Relaxed structures: Ag2NiSn

A uniaxial stress strained Ag2NiSn along [001]. Positive strain is tensile. The atoms and the rest of the lattice relaxed, so that the only stress is the imposed one.

Ag2NiSn (F-43m), unstable to distortion according to a learned potential, relaxed in PBE (VASP):
{"group": "F-43m", "cell": {"a": 6.491}, "sites": [["Ag", "4b", 0, 0, 0.5], ["Ag", "4d", 0.25, 0.25, 0.75], ["Ni", "4c", 0.25, 0.25, 0.25], ["Sn", "4a", 0, 0, 0]]}

Ag2NiSn (F-43m), unstable to distortion according to a learned potential, relaxed in WC (SIESTA):
{"group": "F-43m", "cell": {"a": 6.418}, "sites": [["Ag", "4b", 0, 0, 0.5], ["Ag", "4c", 0.25, 0.25, 0.25], ["Ni", "4d", 0.25, 0.25, 0.75], ["Sn", "4a", 0, 0, 0]]}

Ag2NiSn (F-43m), -0.5% uniaxial strain along [001], relaxed in PBEsol (Quantum ESPRESSO):
{"group": "I-4m2", "cell": {"a": 4.505, "c": 6.325}, "sites": [["Ag", "2b", 0, 0, 0.5], ["Ag", "2c", 0, 0.5, 0.25], ["Ni", "2d", 0, 0.5, 0.75], ["Sn", "2a", 0, 0, 0]]}

Ag2NiSn (F-43m), -0.5% uniaxial strain along [001], relaxed in PBE (VASP):
{"group": "I-4m2", "cell": {"a": 4.601, "c": 6.459}, "sites": [["Ag", "2b", 0, 0, 0.5], ["Ag", "2c", 0, 0.5, 0.25], ["Ni", "2d", 0, 0.5, 0.75], ["Sn", "2a", 0, 0, 0]]}

Ag2NiSn (F-43m), -0.5% uniaxial strain along [001], relaxed in WC (SIESTA):
{"group": "I-4m2", "cell": {"a": 4.548, "c": 6.386}, "sites": [["Ag", "2b", 0, 0, 0.5], ["Ag", "2c", 0, 0.5, 0.25], ["Ni", "2d", 0, 0.5, 0.75], ["Sn", "2a", 0, 0, 0]]}

Ag2NiSn (F-43m), -1% uniaxial strain along [001], relaxed in PBEsol (Quantum ESPRESSO):
{"group": "I-4m2", "cell": {"a": 4.516, "c": 6.293}, "sites": [["Ag", "2b", 0, 0, 0.5], ["Ag", "2c", 0, 0.5, 0.25], ["Ni", "2d", 0, 0.5, 0.75], ["Sn", "2a", 0, 0, 0]]}

Ag2NiSn (F-43m), -1% uniaxial strain along [001], relaxed in PBE (VASP):
{"group": "I-4m2", "cell": {"a": 4.612, "c": 6.426}, "sites": [["Ag", "2b", 0, 0, 0.5], ["Ag", "2c", 0, 0.5, 0.25], ["Ni", "2d", 0, 0.5, 0.75], ["Sn", "2a", 0, 0, 0]]}

Ag2NiSn (F-43m), -1% uniaxial strain along [001], relaxed in WC (SIESTA):
{"group": "I-4m2", "cell": {"a": 4.558, "c": 6.354}, "sites": [["Ag", "2b", 0, 0, 0.5], ["Ag", "2c", 0, 0.5, 0.25], ["Ni", "2d", 0, 0.5, 0.75], ["Sn", "2a", 0, 0, 0]]}

Ag2NiSn (F-43m), -1.5% uniaxial strain along [001], relaxed in PBEsol (Quantum ESPRESSO):
{"group": "I-4m2", "cell": {"a": 4.528, "c": 6.261}, "sites": [["Ag", "2b", 0, 0, 0.5], ["Ag", "2c", 0, 0.5, 0.25], ["Ni", "2d", 0, 0.5, 0.75], ["Sn", "2a", 0, 0, 0]]}

Ag2NiSn (F-43m), -1.5% uniaxial strain along [001], relaxed in PBE (VASP):
{"group": "I-4m2", "cell": {"a": 4.623, "c": 6.394}, "sites": [["Ag", "2b", 0, 0, 0.5], ["Ag", "2c", 0, 0.5, 0.25], ["Ni", "2d", 0, 0.5, 0.75], ["Sn", "2a", 0, 0, 0]]}

Ag2NiSn (F-43m), -1.5% uniaxial strain along [001], relaxed in WC (SIESTA):
{"group": "I-4m2", "cell": {"a": 4.569, "c": 6.322}, "sites": [["Ag", "2b", 0, 0, 0.5], ["Ag", "2c", 0, 0.5, 0.25], ["Ni", "2d", 0, 0.5, 0.75], ["Sn", "2a", 0, 0, 0]]}

Ag2NiSn (F-43m), -1.5% uniaxial strain along [001], other dimensions held, relaxed in PBEsol (Quantum ESPRESSO):
{"group": "I-4m2", "cell": {"a": 4.495, "c": 6.261}, "sites": [["Ag", "2b", 0, 0, 0.5], ["Ag", "2d", 0, 0.5, 0.75], ["Ni", "2c", 0, 0.5, 0.25], ["Sn", "2a", 0, 0, 0]]}

Ag2NiSn (F-43m), -1.5% uniaxial strain along [001], other dimensions held, relaxed in PBE (VASP):
{"group": "I-4m2", "cell": {"a": 4.59, "c": 6.394}, "sites": [["Ag", "2b", 0, 0, 0.5], ["Ag", "2c", 0, 0.5, 0.25], ["Ni", "2d", 0, 0.5, 0.75], ["Sn", "2a", 0, 0, 0]]}

Ag2NiSn (F-43m), -1.5% uniaxial strain along [001], other dimensions held, relaxed in WC (SIESTA):
{"group": "I-4m2", "cell": {"a": 4.539, "c": 6.322}, "sites": [["Ag", "2b", 0, 0, 0.5], ["Ag", "2d", 0, 0.5, 0.75], ["Ni", "2c", 0, 0.5, 0.25], ["Sn", "2a", 0, 0, 0]]}
